Monoclinic Sn2SiSe3S from first principles

Sn2SiSe3S was derived from Sn2SiSe4 (Cm) by replacing 25% of the Se by S in an ordered pattern.

VASP relaxed the cell in HSE06, with PBE PAW potentials (Si, S, Se, Sn_d), a 450 eV cutoff, Gaussian smearing of 0.02 eV, 25% exact exchange screened at 0.2 1/Å, and energies, forces and stresses corrected to twice the k-points along each axis by r2SCAN's change. That geometry also served for TASK (GPAW). A copy was also relaxed with r2SCAN (VASP) and the machine-learned potential PET-OMAD-S.

Computing times, on virtual CPUs of a shared Intel Xeon server
Method | k-points | One run
HSE06 (VASP) | 3×3×3 | not given
r2SCAN (VASP) | 5×5×5 | not given
TASK (GPAW) | 5×5×5 | 4.9 min on 2 CPUs
PBE0 (PySCF) | 3×3×3 | not given
PET-OMAD-S | n/a | under 1 s on 1 CPU
One run is the wall time to compute the 7-atom cell from scratch, at fixed geometry with those k-points, plus any analysis of its bands, orbitals and charges, which differs between methods. Semilocal runs correct the energies, forces and stresses of HSE06 (VASP) for a coarse k-mesh, and a single run's time leaves them out.

The formation energy's elemental references include the S8 molecule. TASK is a meta-GGA for band gaps, whose exchange depends strongly on the kinetic energy density, with LDA correlation. The HSE06 k-mesh is coarse, which can put its gap about 0.05 eV off.

Monoclinic, Cm (No. 8), with a = 10.100 Å, b = 7.814 Å, c = 6.273 Å, β = 118.2°
Si 2a (0.6414, 0, 0.553)
S 2a (0.6284, 0, 0.885)
Se 2a (0.4149, 0, 0.197), 4b (0.2447, 0.246, 0.548)
Sn 4b (0.0025, 0.236, 0.986)

Si has 1 S at 2.15 and 3 Se at 2.25 to 2.32 Å; Sn has 1 S at 2.66 and 3 Se at 2.75 to 3.20 Å.

At 0 K, PET-OMAD-S finds it unstable, with imaginary vibration at the zone centre (down to 31i cm⁻¹).

Property | HSE06 | r2SCAN | PET-OMAD-S | TASK
Band gap (eV) | 1.24 | 0.83 | n/a | 1.60
Formation energy (eV/atom) | −0.438 | −0.453 | −0.408 | n/a
Volume per atom (Å³) | 31.17 | 30.43 | 27.67 | n/a
Harmonic-mean electron mass (m_e) | 0.580 | 0.570 | n/a | 0.652
Harmonic-mean hole mass (m_e) | 0.24 | 0.23 | n/a | 0.27

In HSE06 the gap is indirect; the valence edge is mainly Se p and Sn s. PBEsol in the program GPAW disagrees on the band gap, giving 0.28 eV.